Dy3Mn6Al2 (I-42m)

The starting structure is that of Tb3Ni6Al2 (Im-3m), with Tb replaced by Dy, and Ni replaced by Mn.

Method
VASP relaxed the atoms and the lattice in PBE, with PBE PAW potentials (Al, Mn_pv, Dy_3), a 520 eV cutoff, Gaussian smearing of 0.1 eV and 4×4×4 k-points along the computed cell's own vectors. The spins are collinear and spin–orbit coupling is left out, so no moment has an orbital part. An atom's moment is the part within a sphere round it, so the atoms' moments needn't add up to the cell's. In a test, such moments on V to Ni lay typically 0.2 to 0.4 μB from measured ordered moments. In a test, a search of spin orders like the one below ended with antiparallel spins for three in four known antiferromagnets, and with parallel ones for seven in eight ferromagnets.

Computing times, on virtual CPUs of a shared Intel Xeon server
Method | k-points | Work | Runs | Total CPU time
PBE (VASP) | 4×4×4 | 1 cell of 22 atoms, relaxed | 8 | 6.6 h
A total includes any relaxation, mostly from another method's geometry, and further runs for band edges, spin states, other properties or references, whose cells and meshes can differ.

The 4f electrons of Dy are frozen in the core, as in Dy³⁺, so no computed moment includes theirs. By Hund's rules the free ion has 10 μB, from spin and orbit together, and a crystal's field can lower that. The PBE formation energy is against the pure elements, each relaxed by the same method, and has no fitted corrections. In a test on known compounds, such values lay typically 0.05 eV per atom from measured enthalpies, and over 0.18 in one case of ten. It doesn't show whether the crystal is stable against other compounds.

Structure
The crystal is tetragonal (I-42m). Its 22-atom cell in extended XYZ format, in Å:
22
Lattice="-4.6238 4.599 4.599 4.6238 -4.599 4.599 4.6238 4.599 -4.599" pbc="T T T"
Al 2.401 2.273 -2.273
Al 2.401 -2.273 2.273
Al 6.847 2.273 2.273
Al 2.223 2.326 2.326
Mn 3.114 3.145 0.038
Mn 3.114 -0.038 6.053
Mn 4.676 -1.397 1.397
Mn 3.114 6.053 -0.038
Mn 3.114 0.038 3.145
Mn 4.676 1.397 -1.397
Mn 1.51 -1.454 4.561
Mn 1.51 4.561 -1.454
Mn -0.052 3.202 3.202
Mn 1.51 1.454 4.637
Mn 1.51 4.637 1.454
Mn 4.571 1.397 1.397
Dy 0 0 6.615
Dy 0 2.583 0
Dy 2.428 0 0
Dy 0 0 2.583
Dy 0 6.615 0
Dy 6.819 0 0

Spin moments in μB, without the 4f electrons of Dy, in the same order of atoms:
PBE: −0.02 −0.02 0.02 0.02 2.78 2.78 2.95 2.78 2.78 2.95 −2.79 −2.79 −2.95 −2.79 −2.79 −2.95 0.00 0.00 −0.26 0.00 0.00 0.26

Results
Net spin moment of the 22-atom cell, without the 4f electrons of Dy: PBE gives 0.00 μB
Formation energy: PBE gives −0.075 eV/atom
Volume: PBE gives 17.78 Å³ per atom

In PBE the state given has antiparallel spins that cancel, and no gap or one of under 0.1 eV. Its spins started with sizes of 4 μB on Mn. The crystal was first relaxed from a start with parallel spins, and two other patterns of signs were then tried at that geometry. The lower lay 4 meV per atom of Mn below the first state, so it was relaxed in its turn and is the one given. The first had parallel spins, with a net moment of 32.06 μB for this cell. So small a difference leaves the true order open. The relaxation kept the symmetry of the atoms and their starting spins. Any distortions of under 0.02 Å were then averaged out. The crystal started in the space group Im-3m and ended in I-42m. That change may belong to this one state at 0 K, and need not be seen in a sample.